Computed properties of BaMg2AsBi (Cm)

This crystal was derived from BaMg2SbBi (P3m1) by replacing Sb by As, then rearranging the As and Bi atoms into a pattern of space group Cm.

How was it computed?
We optimised the atoms and lattice with plane-wave HSE06 in VASP, keeping the symmetry. We then ran SCAN (VASP) on the result. For comparison we relaxed it with r2SCAN (VASP) and the machine-learned potential PET-OMat-S.

Computing times, on virtual CPUs of a shared Intel Xeon server
Method | k-points | One run
HSE06 (VASP) | 2×2×2 | 5.5 min on 16 CPUs
r2SCAN (VASP) | 3×4×4 | 4.7 min on 16 CPUs
SCAN (VASP) | 3×4×4 | 9.6 min on 4 CPUs
HSE12 (VASP) | 2×2×2 | 4.5 min on 12 CPUs
PET-OMat-S | n/a | under 1 s on 1 CPU
One run is the wall time to compute the 15-atom cell from scratch, at fixed geometry with those k-points, plus any analysis of its bands, orbitals and charges, which differs between methods. Semilocal runs correct the energies, forces and stresses of HSE06 (VASP) for a coarse k-mesh, and a single run's time leaves them out.

Spin-orbit coupling is left out of the properties listed below, though the crystal holds Bi. The HSE06 k-mesh is coarse, which can put its gap about 0.05 eV off.

Where are the atoms?
Monoclinic, Cm (No. 8), with a = 8.091 Å, b = 14.054 Å, c = 8.021 Å, β = 90.1°
Mg 4b (0.493, 0.1586, 0.381), 2a (0.022, 0, 0.368), 2a (0.348, 0, 0.617), 4b (0.322, 0.3237, 0.626)
As 2a (0.338, 0, 0.274), 4b (0.497, 0.1658, 0.721)
Bi 4b (0.335, 0.3338, 0.262), 2a (0.997, 0, 0.731)
Ba 4b (0.176, 0.1665, 0.990), 2a (0.648, 0, 0.991)

What does the calculation predict?
Property | Method and value
Band gap (eV) | HSE06 gives 1.36, r2SCAN gives 1.18, SCAN gives 1.07
Formation energy (eV/atom) | HSE06 gives −0.918, r2SCAN gives −0.954, PET-OMat-S gives −0.740
Volume per atom (Å³) | HSE06 gives 30.40, r2SCAN gives 30.49, PET-OMat-S gives 31.33
Bulk modulus (GPa) | PET-OMat-S gives 36
Harmonic-mean hole mass (m_e) | r2SCAN gives 0.24

In HSE06 the valence edge is mainly Bi p and As p.

What is known of its stability?
At 0 K, PET-OMat-S finds no imaginary vibration at the zone centre.